Relaxed structures: CsRbSr2I6

Hydrostatic pressure was applied to CsRbSr2I6. The atoms and the lattice relaxed at each pressure.

CsRbSr2I6 (P4/mmm), at 1 GPa, relaxed in PBEsol (GPAW):
{"group": "P4/mmm", "cell": {"a": 6.211, "c": 12.421}, "sites": [["Cs", "1b", 0, 0, 0.5], ["I", "1c", 0.5, 0.5, 0], ["I", "1d", 0.5, 0.5, 0.5], ["I", "4i", 0, 0.5, 0.2483], ["Rb", "1a", 0, 0, 0], ["Sr", "2h", 0.5, 0.5, 0.2498]]}

CsRbSr2I6 (P4/mmm), at 2 GPa, relaxed in PBEsol (GPAW):
{"group": "P4/mmm", "cell": {"a": 6.114, "c": 12.228}, "sites": [["Cs", "1b", 0, 0, 0.5], ["I", "1c", 0.5, 0.5, 0], ["I", "1d", 0.5, 0.5, 0.5], ["I", "4i", 0, 0.5, 0.2478], ["Rb", "1a", 0, 0, 0], ["Sr", "2h", 0.5, 0.5, 0.2499]]}

CsRbSr2I6 (P4/mmm), at 4 GPa, relaxed in PBEsol (GPAW):
{"group": "P4/mmm", "cell": {"a": 5.969, "c": 11.938}, "sites": [["Cs", "1b", 0, 0, 0.5], ["I", "1c", 0.5, 0.5, 0], ["I", "1d", 0.5, 0.5, 0.5], ["I", "4i", 0, 0.5, 0.2462], ["Rb", "1a", 0, 0, 0], ["Sr", "2h", 0.5, 0.5, 0.25]]}
